Relaxed structures: Ni2Zr2Ge3

Films of Ni2Zr2Ge3 were cut with (010) or (110) faces. Each has the bulk's composition, and bare surfaces. Indices refer to the conventional cell of the ordered crystal (Cmcm). The in-plane lattice was held at the bulk's, and all atoms relaxed.

Ni2Zr2Ge3 (Cmcm), relaxed in PBEsol:
{"group": "Cmcm", "cell": {"a": 3.92, "b": 16.942, "c": 6.512}, "sites": [["Ge", "4c", 0, 0.2187, 0.75], ["Ge", "8f", 0, 0.4312, 0.5529], ["Ni", "8f", 0, 0.3015, 0.0523], ["Zr", "4c", 0, 0.0496, 0.75], ["Zr", "4c", 0, 0.1563, 0.25]]}

The (010) surface of Ni2Zr2Ge3 (Cmcm), 8.5 Å film, relaxed in r2SCAN:
14
Lattice="6.5541 0 0 0 3.9461 0 0 0 19.7979" pbc="T T F"
Ge 3.562 1.973 6.644
Ge 6.269 1.973 6.644
Zr 1.639 0 6.848
Zr 4.916 0 8.138
Ni 0.371 1.973 8.966
Ni 2.907 1.973 8.966
Ge 1.639 0 9.594
Ge 4.916 1.973 10.204
Ni 3.648 0 10.832
Ni 6.184 0 10.832
Zr 1.639 1.973 11.66
Zr 4.916 1.973 12.95
Ge 0.285 0 13.154
Ge 2.992 0 13.154

The (010) surface of Ni2Zr2Ge3 (Cmcm), 8.5 Å film, relaxed in PBEsol:
14
Lattice="6.5115 0 0 0 3.9202 0 0 0 19.7979" pbc="T T F"
Ge 3.538 1.96 6.651
Ge 6.229 1.96 6.651
Zr 1.628 0 6.889
Zr 4.884 0 8.149
Ni 0.374 1.96 8.959
Ni 2.882 1.96 8.959
Ge 1.628 0 9.605
Ge 4.884 1.96 10.193
Ni 3.63 0 10.839
Ni 6.137 0 10.839
Zr 1.628 1.96 11.649
Zr 4.884 1.96 12.909
Ge 0.282 0 13.147
Ge 2.973 0 13.147

The (110) surface of Ni2Zr2Ge3 (Cmcm), 7.6 Å film, relaxed in r2SCAN:
28
Lattice="6.5541 0 0 0 8.7419 0 0 0 20.2618" pbc="T T F"
Ge 1.639 3.653 6.915
Zr 1.639 0.913 6.955
Zr 4.916 2.701 7.126
Ge 0.342 7.155 7.524
Ge 2.935 7.155 7.524
Ni 3.595 4.96 7.659
Ni 6.236 4.96 7.659
Ge 3.681 0.567 8.573
Ge 6.15 0.567 8.573
Ni 0.348 2.812 8.9
Ni 2.929 2.812 8.9
Ge 4.916 4.196 9.405
Zr 1.639 5.268 9.393
Zr 4.916 7.041 9.941
Zr 1.639 8.666 10.32
Zr 4.916 1.697 10.869
Ge 1.639 2.769 10.856
Ni 3.625 4.153 11.362
Ni 6.206 4.153 11.362
Ge 0.404 6.398 11.689
Ge 2.873 6.398 11.689
Ni 0.318 2.005 12.603
Ni 2.959 2.005 12.603
Ge 3.619 8.552 12.737
Ge 6.212 8.552 12.737
Zr 1.639 4.264 13.136
Ge 4.916 3.312 13.347
Zr 4.916 6.052 13.307

The (110) surface of Ni2Zr2Ge3 (Cmcm), 7.6 Å film, relaxed in PBEsol:
28
Lattice="6.5115 0 0 0 8.6954 0 0 0 20.2618" pbc="T T F"
Ge 1.628 3.654 6.926
Zr 1.628 0.926 6.973
Zr 4.884 2.679 7.135
Ge 0.333 7.122 7.535
Ge 2.923 7.122 7.535
Ni 3.579 4.934 7.668
Ni 6.188 4.934 7.668
Ge 3.652 0.569 8.593
Ge 6.116 0.569 8.593
Ni 0.348 2.799 8.9
Ni 2.908 2.799 8.9
Ge 4.884 4.165 9.414
Zr 1.628 5.252 9.399
Zr 4.884 6.997 9.928
Zr 1.628 8.626 10.334
Ge 1.628 2.763 10.848
Zr 4.884 1.676 10.863
Ni 3.604 4.129 11.362
Ni 6.164 4.129 11.362
Ge 0.396 6.359 11.668
Ge 2.86 6.359 11.668
Ni 0.323 1.994 12.594
Ni 2.932 1.994 12.594
Ge 3.588 8.501 12.727
Ge 6.179 8.501 12.727
Zr 1.628 4.249 13.127
Ge 4.884 3.274 13.336
Zr 4.884 6.001 13.288
